Crystal record: KNi2F6 (C2/c)

The starting structure is that of RbNi2F6 (Imma), with Rb replaced by K.

VASP relaxed the atoms and the lattice in PBE+U, with PBE PAW potentials (F, K_sv, Ni_pv), a 520 eV cutoff, Gaussian smearing of 0.05 eV, U = 6.2 eV on Ni d and 4×4×4 k-points along the computed cell's own vectors. r2SCAN was run once at that geometry, with no U, from the same starting spins. The spins are collinear and spin–orbit coupling is left out, so no moment has an orbital part. An atom's moment is the part within a sphere round it, so the atoms' moments needn't add up to the cell's. In a test, such moments on V to Ni lay typically 0.2 to 0.4 μB from measured ordered moments. In a test, a search of spin orders like the one below ended with antiparallel spins for three in four known antiferromagnets, and with parallel ones for seven in eight ferromagnets.

Computing times, on virtual CPUs of a shared Intel Xeon server
Method | k-points | Work | Runs | Total CPU time
PBE+U (VASP) | 4×4×4 | 1 cell of 18 atoms, relaxed | 19 | 46 h
r2SCAN (VASP) | 4×4×4 | 1 cell of 18 atoms, fixed geometry | 1 | 6.4 h
A total includes any relaxation, mostly from another method's geometry, and further runs for band edges, spin states, other properties or references, whose cells and meshes can differ.

The relaxed crystal lies within 0.1 Å of the higher symmetry Imma. In a test of crystals so near a higher symmetry, about one in twenty had stopped over 1 meV per atom short of its minimum. The PBE+U formation energy is against the pure elements, each relaxed by the same method but with no U on Ni. It includes the fitted corrections of Wang et al. (2021) that the Materials Project uses: −0.462 eV for each F and −2.541 eV for each Ni. In a test on known compounds, such values lay typically 0.05 eV per atom from measured enthalpies, and over 0.18 in one case of ten. It doesn't show whether the crystal is stable against other compounds.

Property | Method and value
Net spin moment of the 18-atom cell | PBE+U gives 0.00 μB, r2SCAN gives 0.00 μB
Formation energy | PBE+U gives −2.349 eV/atom
Volume | PBE+U gives 14.82 Å³ per atom

In PBE+U the state given has antiparallel spins that cancel, and a gap at the computed k-points. Its spins started with sizes of 3 μB on Ni. The crystal was first relaxed from a start with parallel spins, and two other patterns of signs were then tried at that geometry. The lower lay 30 meV per atom of Ni below the first state, so it was relaxed in its turn and is the one given. The first had parallel spins, with a net moment of 10.00 μB for this cell. An order that wasn't tried may lie lower. The same was done from low starting moments on Ni, which ended 4 meV per atom higher, with up to 1.8 μB on Ni. The relaxation kept the symmetry of the atoms and their starting spins. Any distortions of under 0.02 Å were then averaged out. The crystal started in the space group Imma and ended in C2/c. That change may belong to this one state at 0 K, and need not be seen in a sample.

The crystal is monoclinic (C2/c). Its 18-atom cell in JSON:
{"lattice_angstrom": [[-3.5717, 3.6794, 5.0794], [3.5717, -3.6794, 5.0794], [3.5683, 3.676, -5.0794]], "species": ["F", "F", "F", "F", "F", "F", "F", "F", "F", "F", "F", "F", "K", "K", "Ni", "Ni", "Ni", "Ni"], "fractional": [[0.8309, 0.065, 0.1461], [0.5851, 0.3351, 0.25], [0.1691, 0.935, 0.8539], [0.4149, 0.6649, 0.75], [0.5827, 0.9323, 0.2664], [0.8101, 0.0601, 0.75], [0.1899, 0.9399, 0.25], [0.8341, 0.6837, 0.7664], [0.5812, 0.3152, 0.6461], [0.4188, 0.6848, 0.3539], [0.4173, 0.0677, 0.7336], [0.1659, 0.3163, 0.2336], [0.1401, 0.3901, 0.75], [0.8599, 0.6099, 0.25], [0.5, 0.0, 0.0], [0.5, 0.5, 0.5], [0.5, 0.0, 0.5], [0.0, 0.0, 0.0]]}

Spin moments in μB, in the same order of atoms:
PBE+U: −0.09 0.00 −0.09 0.00 0.13 0.00 0.00 −0.13 0.09 0.09 0.13 −0.13 0.00 0.00 1.84 −1.83 2.31 −2.31
r2SCAN: −0.06 0.00 −0.06 0.00 0.16 0.00 0.00 −0.16 0.06 0.06 0.16 −0.16 0.00 0.00 1.86 −1.86 2.10 −2.11